Crystal record: InGaAl2O6 (R-3)

The starting structure is that of Al2O3 (R-3), with 1/4 of the Al replaced by Ga and 1/4 of the Al replaced by In in one ordered arrangement.

Our DFT code relaxed the cell in r2SCAN, with our DFT code's soft PAW datasets, plane waves to 500 eV, Gaussian smearing of 0.02 eV. That geometry also served for the hybrid HSE06 (our DFT code).

Computing times, on virtual CPUs of a shared AMD EPYC server
Method | k-points | One run
r2SCAN (our DFT code) | 6×6×6 | 26 s on 1 CPU
r2SCAN+D3(BJ) (our DFT code) | 6×6×6 | 15 s on 1 CPU
TASK (VASP) | 6×6×6 | not given
HSE06 (our DFT code) | 4×4×4 | 62 s on 1 CPU
HISS (our DFT code) | 4×4×4 | 52 s on 1 CPU
HSE06+BSE (VASP) | 6×6×6 | not given
One run is the wall time to compute the 10-atom cell from scratch, at fixed geometry with those k-points, plus any analysis of its bands, orbitals and charges, which differs between methods. The time of a method with +BSE in its name includes its semilocal bands and screening, but not the run whose gap it borrows.

For the thermal conductivity, force constants were fitted to randomly displaced supercells, with k-meshes of their own, for the phonons' Boltzmann equation with three-phonon, four-phonon and isotope scattering. The crystal is perfect, ordered and at its 0 K volume, and conduction and scattering by electrons are left out. With r2SCAN or PBEsol, half of about 90 measured crystals came within a fifth and nine in ten within a factor of 2, not counting the softest and most anharmonic, for which no value is given. Heat that tunnels between modes is added, by Wigner's formula. A random alloy can conduct several times less than an ordered one, and tens of times less if its masses differ widely. A learned potential lacks long-range dipole forces, and is typically 10 to 25% from DFT.

{"space_group": "R-3 (No. 148, hexagonal axes)", "abc_angstrom": [5.081, 5.081, 14.089], "angles": [90, 90, 120], "sites": [["O", "18f", 0.025, 0.3825, 0.0742], ["Al", "6c", 0, 0, 0.3104], ["Ga", "3b", 0, 0, 0.5], ["In", "3a", 0, 0, 0]]}

At 0 K, r2SCAN finds no imaginary vibration at the zone centre.

Band gap (eV): r2SCAN gives 3.95, HSE06 gives 4.99
Formation energy (eV/atom): r2SCAN gives −2.491
Volume per atom (Å³): r2SCAN gives 10.50
Mean lattice thermal conductivity at 300 K (W/(m K)): r2SCAN gives 9.35

In r2SCAN the gap is indirect; the valence edge is mainly O p; the conduction edge is mainly O s and In s. Excitons were added by the Bethe-Salpeter equation (HSE06+BSE, in VASP), on PBEsol bands moved rigidly to the gap of HSE06. The equation's k-mesh and limited bands can put its refractive index 5% off, or 10% near the absorption edge. HSE06's gap is often 1 to 3 eV too narrow in a wide-gap crystal, and about 1 eV in a thin film, which puts the excitons too low by as much, and an index up to 15% too high. In HSE06+BSE, the mean refractive index at 589 nm is 1.95.